Relaxed structures: ZnGe2HfO5

In ZnGe2HfO5, every Zn atom was replaced by Mg, Cu or Cd. Each began in the structure of ZnGe2HfO5, and the atoms and the lattice relaxed within its symmetry.

CdGe2HfO5 (P3m1), held on the lattice of ZnGe2HfO5, relaxed in rVV10:
{"group": "P3m1", "cell": {"a": 3.25, "c": 14.973}, "sites": [["Cd", "1a", 0, 0, 0.6281], ["Ge", "1b", "1/3", "2/3", 0.8551], ["Ge", "1c", "2/3", "1/3", 0.094], ["Hf", "1a", 0, 0, 0.3486], ["O", "1a", 0, 0, 0.0309], ["O", "1b", "1/3", "2/3", 0.2774], ["O", "1b", "1/3", "2/3", 0.5668], ["O", "1c", "2/3", "1/3", 0.4081], ["O", "1c", "2/3", "1/3", 0.7911]]}
